Relaxed structures: Ti3PtSi4

A uniaxial stress strained Ti3PtSi4 along [001]. Positive strain is tensile. Indices refer to the conventional cell of the ordered crystal (Pm). The atoms and the rest of the lattice relaxed, so that the only stress is the imposed one.

Ti3PtSi4 (Pm), relaxed in r2SCAN (VASP):
{"group": "Pm", "cell": {"a": 4.923, "b": 3.712, "c": 6.458, "beta": 91.17}, "sites": [["Pt", "1b", 0.1189, 0.5, 0.8468], ["Si", "1a", 0.145, 0, 0.5562], ["Si", "1a", 0.3507, 0, 0.0358], ["Si", "1b", 0.6436, 0.5, 0.9467], ["Si", "1b", 0.8593, 0.5, 0.4497], ["Ti", "1a", 0.6411, 0, 0.6727], ["Ti", "1a", 0.8607, 0, 0.1793], ["Ti", "1b", 0.3808, 0.5, 0.3127]]}

Ti3PtSi4 (Pm), -1.5% uniaxial strain along [001], relaxed in r2SCAN (VASP):
{"group": "Pm", "cell": {"a": 4.944, "b": 3.732, "c": 6.361, "beta": 91.39}, "sites": [["Pt", "1b", 0.1175, 0.5, 0.8441], ["Si", "1a", 0.1454, 0, 0.5564], ["Si", "1a", 0.3503, 0, 0.0361], ["Si", "1b", 0.6427, 0.5, 0.9469], ["Si", "1b", 0.8608, 0.5, 0.4501], ["Ti", "1a", 0.6417, 0, 0.6727], ["Ti", "1a", 0.8607, 0, 0.1776], ["Ti", "1b", 0.3809, 0.5, 0.3161]]}

Ti3PtSi4 (Pm), -1.5% uniaxial strain along [001], relaxed in PBEsol (GPAW):
{"group": "Pm", "cell": {"a": 4.949, "b": 3.74, "c": 6.252, "beta": 91.7}, "sites": [["Pt", "1b", 0.1162, 0.5, 0.842], ["Si", "1a", 0.1483, 0, 0.5557], ["Si", "1a", 0.3496, 0, 0.0367], ["Si", "1b", 0.6433, 0.5, 0.9483], ["Si", "1b", 0.8589, 0.5, 0.4496], ["Ti", "1a", 0.6437, 0, 0.6732], ["Ti", "1a", 0.8619, 0, 0.1763], ["Ti", "1b", 0.378, 0.5, 0.3182]]}

Ti3PtSi4 (Pm), -3% uniaxial strain along [001], relaxed in r2SCAN (VASP):
{"group": "Pm", "cell": {"a": 4.965, "b": 3.754, "c": 6.264, "beta": 91.53}, "sites": [["Pt", "1b", 0.1173, 0.5, 0.8416], ["Si", "1a", 0.1452, 0, 0.5567], ["Si", "1a", 0.3504, 0, 0.0366], ["Si", "1b", 0.6428, 0.5, 0.947], ["Si", "1b", 0.8616, 0.5, 0.4501], ["Ti", "1a", 0.6415, 0, 0.6726], ["Ti", "1a", 0.8608, 0, 0.1757], ["Ti", "1b", 0.3804, 0.5, 0.3198]]}

Ti3PtSi4 (Pm), -3% uniaxial strain along [001], relaxed in PBEsol (GPAW):
{"group": "Pm", "cell": {"a": 4.97, "b": 3.765, "c": 6.157, "beta": 91.89}, "sites": [["Pt", "1b", 0.1158, 0.5, 0.8411], ["Si", "1a", 0.1484, 0, 0.5564], ["Si", "1a", 0.3497, 0, 0.0372], ["Si", "1b", 0.6428, 0.5, 0.9482], ["Si", "1b", 0.8599, 0.5, 0.449], ["Ti", "1a", 0.6445, 0, 0.6728], ["Ti", "1a", 0.8616, 0, 0.174], ["Ti", "1b", 0.3773, 0.5, 0.3214]]}

Ti3PtSi4 (Pm), -4.5% uniaxial strain along [001], relaxed in r2SCAN (VASP):
{"group": "Pm", "cell": {"a": 4.986, "b": 3.778, "c": 6.167, "beta": 91.68}, "sites": [["Pt", "1b", 0.1179, 0.5, 0.8394], ["Si", "1a", 0.1449, 0, 0.5571], ["Si", "1a", 0.3504, 0, 0.0373], ["Si", "1b", 0.643, 0.5, 0.9471], ["Si", "1b", 0.8624, 0.5, 0.4495], ["Ti", "1a", 0.6414, 0, 0.6723], ["Ti", "1a", 0.8606, 0, 0.1735], ["Ti", "1b", 0.3795, 0.5, 0.3238]]}

Ti3PtSi4 (Pm), -4.5% uniaxial strain along [001], relaxed in PBEsol (GPAW):
{"group": "Pm", "cell": {"a": 4.988, "b": 3.793, "c": 6.062, "beta": 92.02}, "sites": [["Pt", "1b", 0.1163, 0.5, 0.8399], ["Si", "1a", 0.1483, 0, 0.557], ["Si", "1a", 0.3499, 0, 0.0379], ["Si", "1b", 0.6427, 0.5, 0.9482], ["Si", "1b", 0.8605, 0.5, 0.448], ["Ti", "1a", 0.645, 0, 0.6722], ["Ti", "1a", 0.8612, 0, 0.1716], ["Ti", "1b", 0.3761, 0.5, 0.3252]]}

Ti3PtSi4 (Pm), -4.5% uniaxial strain along [001], other dimensions held, relaxed in r2SCAN (VASP):
{"group": "Pm", "cell": {"a": 4.923, "b": 3.712, "c": 6.167, "beta": 91.08}, "sites": [["Pt", "1b", 0.1201, 0.5, 0.8379], ["Si", "1a", 0.1434, 0, 0.5551], ["Si", "1a", 0.3518, 0, 0.0392], ["Si", "1b", 0.6439, 0.5, 0.9477], ["Si", "1b", 0.8609, 0.5, 0.4494], ["Ti", "1a", 0.6378, 0, 0.672], ["Ti", "1a", 0.8619, 0, 0.1745], ["Ti", "1b", 0.3803, 0.5, 0.3243]]}

Ti3PtSi4 (Pm), -4.5% uniaxial strain along [001], other dimensions held, relaxed in PBEsol (GPAW):
{"group": "Pm", "cell": {"a": 4.929, "b": 3.717, "c": 6.062, "beta": 91.42}, "sites": [["Pt", "1b", 0.1198, 0.5, 0.8378], ["Si", "1a", 0.1457, 0, 0.5545], ["Si", "1a", 0.3517, 0, 0.0405], ["Si", "1b", 0.6447, 0.5, 0.9486], ["Si", "1b", 0.8585, 0.5, 0.4481], ["Ti", "1a", 0.6395, 0, 0.6718], ["Ti", "1a", 0.8629, 0, 0.1728], ["Ti", "1b", 0.3771, 0.5, 0.3259]]}
